Relaxed structures: Bi2Sb2S3Te2Se

In a sheet of Bi2Sb2S3Te2Se, every Bi atom was replaced by Sc, Ga, As or In. Each began in the structure of Bi2Sb2S3Te2Se, and the atoms and the in-plane lattice relaxed within its symmetry.

A sheet of Bi2Sb2S3Te2Se, unstable to distortion according to a learned potential, relaxed in PBEsol (VASP):
10
Lattice="7.481 -0.036 0 -1.0497 3.8577 0 0 0 19.7367" pbc="T T F"
Se 2.671 0.727 6.483
S 6.308 1.716 6.754
Bi 0.512 0.139 8.037
Bi 3.451 3.011 8.012
S 1.502 2.48 9.692
S 4.923 1.34 9.975
Sb 2.983 0.812 11.443
Sb 6.007 3.706 11.733
Te 3.679 3.073 13.209
Te 0.121 2.105 13.451

A sheet of Sc2Sb2S3Te2Se, unstable to distortion according to a learned potential, relaxed in PBEsol (VASP):
10
Lattice="7.2566 0.0382 0 -0.9812 3.6058 0 0 0 19.6389" pbc="T T F"
Se 2.931 0.798 6.33
S 6.076 1.653 7.155
Sc 0.912 0.248 7.736
Sc 3.651 2.93 7.806
S 1.432 2.326 9.186
S 4.598 1.251 9.737
Sb 2.679 0.729 11.204
Sb 5.781 3.509 11.617
Te 3.383 2.857 13.01
Te -0.066 1.918 13.502

A sheet of Ga2Sb2S3Te2Se, unstable to distortion according to a learned potential, relaxed in PBEsol (VASP):
10
Lattice="7.6417 0.1437 0 -0.9809 3.6046 0 0 0 19.4653" pbc="T T F"
S -0.41 1.824 6.318
Ga 1.235 0.336 6.648
Se 3.509 0.955 6.629
Ga 3.14 2.79 8.415
S 1.235 2.272 9.508
S 4.683 1.274 9.709
Sb 2.698 0.734 11.256
Sb 5.934 3.551 11.607
Te 3.626 2.923 13.056
Te 0.013 1.939 13.293

A sheet of As2Sb2S3Te2Se, unstable to distortion according to a learned potential, relaxed in PBEsol (VASP):
10
Lattice="7.3435 0.0145 0 -1.0052 3.694 0 0 0 19.4098" pbc="T T F"
Se 2.685 0.731 6.491
S 6.555 1.784 6.469
As 0.571 0.155 7.616
As 3.181 2.849 7.994
S 1.43 2.373 9.338
S 4.773 1.299 9.641
Sb 2.871 0.781 11.181
Sb 5.869 3.581 11.346
Te 3.637 2.973 12.953
Te 0.119 2.016 13.141

A sheet of In2Sb2S3Te2Se, unstable to distortion according to a learned potential, relaxed in PBEsol (VASP):
10
Lattice="7.5661 0.0529 0 -1.0164 3.7353 0 0 0 19.7152" pbc="T T F"
Se 3.29 0.895 6.47
S 6.64 1.807 6.884
In 0.932 0.254 7.439
In 3.344 2.916 8.211
S 1.252 2.347 9.543
S 4.81 1.309 9.776
Sb 2.825 0.769 11.265
Sb 6.015 3.643 11.643
Te 3.627 2.993 13.032
Te 0.013 2.009 13.39

A sheet of In2Sb2S3Te2Se, held on the lattice of Bi2Sb2S3Te2Se, relaxed in PBEsol (VASP):
10
Lattice="7.4807 -0.0361 0 -1.0497 3.8577 0 0 0 19.7367" pbc="T T F"
Se 3.309 0.9 6.636
S 6.598 1.795 6.958
In 0.928 0.253 7.517
In 3.284 2.965 8.363
S 1.21 2.401 9.675
S 4.762 1.296 9.915
Sb 2.758 0.75 11.368
Sb 5.886 3.673 11.75
Te 3.487 3.021 13.12
Te -0.067 2.054 13.487
